Magnetic moments of Zn2VAs2O9 (I4cm)

The starting structure is that of Zn2VP2O9 (I4cm), with P replaced by As.

Method
VASP relaxed the atoms and the lattice in PBE+U, with PBE PAW potentials (O, V_pv, Zn, As), a 520 eV cutoff, Gaussian smearing of 0.05 eV, U = 3.25 eV on V d and 4×4×4 k-points along the computed cell's own vectors. r2SCAN was run once at that geometry, with no U, from the same starting spins. The spins are collinear and spin–orbit coupling is left out, so no moment has an orbital part. An atom's moment is the part within a sphere round it, so the atoms' moments needn't add up to the cell's. In a test, such moments on V to Ni lay typically 0.2 to 0.4 μB from measured ordered moments. In a test, a search of spin orders like the one below ended with antiparallel spins for three in four known antiferromagnets, and with parallel ones for seven in eight ferromagnets.

Computing times, on virtual CPUs of a shared server
Method | k-points | Work | Runs | Total CPU time
PBE+U (VASP) | 4×4×4 | 1 cell of 28 atoms, relaxed | 5 | 3.4 h
r2SCAN (VASP) | 4×4×4 | 1 cell of 28 atoms, fixed geometry | 1 | 79 min
A total includes any relaxation, mostly from another method's geometry, and further runs for band edges, spin states, other properties or references, whose cells and meshes can differ.

The PBE+U formation energy is against the pure elements, each relaxed by the same method but with no U on V. It includes the fitted corrections of Wang et al. (2021) that the Materials Project uses: −0.687 eV for each O and −1.700 eV for each V. In a test on known compounds, such values lay typically 0.05 eV per atom from measured enthalpies, and over 0.18 in one case of ten. It doesn't show whether the crystal is stable against other compounds.

Structure
The crystal is tetragonal (I4cm). Its 28-atom cell in extended XYZ format, in Å:
28
Lattice="-4.6303 4.6303 4.833 4.6303 -4.6303 4.833 4.6303 4.6303 -4.833" pbc="T T T"
O 0 0 0.594
O -0.937 3.693 2.48
O 2.99 3.493 3.333
O 1.137 1.64 3.333
O 2.99 5.767 -1.5
O 0 0 5.427
O 3.493 2.99 -1.5
O 3.321 1.309 5.229
O 5.567 -0.937 2.48
O -2.99 5.767 3.333
O -1.309 3.321 5.229
O 3.493 -2.99 3.333
O 1.64 -1.137 3.333
O 0.937 5.567 2.48
O 5.767 2.99 3.333
O 3.693 0.937 2.48
O 1.309 3.321 0.396
O 5.939 1.309 0.396
V 0 0 3.807
V 0 0 8.64
Zn -1.089 5.719 2.295
Zn 3.542 -1.089 2.295
Zn 5.719 1.089 2.295
Zn 1.089 3.542 2.295
As 6.42 1.789 -1.122
As 2.841 1.789 3.711
As 1.789 2.841 -1.122
As -1.789 2.841 3.711

Spin moments in μB, in the same order of atoms:
PBE+U: 0.14 0.00 0.00 0.00 0.00 −0.14 0.00 0.00 0.00 0.00 0.00 0.00 0.00 0.00 0.00 0.00 0.00 0.00 1.09 −1.09 0.00 0.00 0.00 0.00 0.00 0.00 0.00 0.00
r2SCAN: 0.16 0.00 0.00 0.00 0.00 −0.16 0.00 0.00 0.00 0.00 0.00 0.00 0.00 0.00 0.00 0.00 0.00 0.00 1.08 −1.08 0.00 0.00 0.00 0.00 0.00 0.00 0.00 0.00

Results
Property | Method and value
Net spin moment of the 28-atom cell | PBE+U gives 0.00 μB, r2SCAN gives 0.00 μB
Formation energy | PBE+U gives −1.876 eV/atom
Volume | PBE+U gives 14.80 Å³ per atom

In PBE+U the state given has antiparallel spins that cancel, and a gap at the computed k-points. Its spins started with sizes of 3 μB on V. The crystal was first relaxed from a start with parallel spins, and one other pattern of signs was then tried at that geometry. That lay 2 meV per atom of V below the first state, so it was relaxed in its turn and is the one given. The first had parallel spins, with a net moment of 2.00 μB for this cell. So small a difference leaves the true order open. The relaxation kept the symmetry of the atoms and their starting spins. Any distortions of under 0.02 Å were then averaged out.